ReTe2 (Pa-3)

ReTe2 was derived from ReTe2 (P63/mmc; itself made from MoS2 by substitution) by relaxing it anew from the pyrite structure.

The geometry is from rev-vdW-DF2 (VASP, 450 eV cutoff) under symmetry constraints.

Computing times, on virtual CPUs of a shared server
Method | k-points | One run
rev-vdW-DF2 (VASP) | 5×5×5 | 2.9 min on 2 CPUs
r2SCAN (VASP) | 5×5×5 | 8 min on 1 CPU
One run is the wall time to compute the 12-atom cell from scratch, at fixed geometry with those k-points, plus any analysis of its bands, orbitals and charges, which differs between methods.

The density of states is a broadened average over interpolated bands, and can be 20% or more from the value at the Fermi level itself. The orbitals' densities at the program's own Fermi level add up to more than the rev-vdW-DF2 density of states. Two such values in three are over 10% too low, and some by half. In rev-vdW-DF2 another structure, of space group P63/mmc, lies 35 meV/atom lower.

data_ReTe2
_symmetry_space_group_name_H-M 'Pa-3'
_symmetry_Int_Tables_number 205
_cell_length_a 6.537
_cell_length_b 6.537
_cell_length_c 6.537
_cell_angle_alpha 90
_cell_angle_beta 90
_cell_angle_gamma 90
loop_
_atom_site_label
_atom_site_fract_x
_atom_site_fract_y
_atom_site_fract_z
Re1 0 0 0
Te1 0.3656 0.3656 0.3656

Formation energy (eV/atom): rev-vdW-DF2 gives 0.249
Volume per atom (Å³): rev-vdW-DF2 gives 23.28
Density of states within 0.4 eV of E_F (states/eV per atom): rev-vdW-DF2 gives 1.02

It has no band gap in rev-vdW-DF2, and the states at the Fermi level are mainly Re d.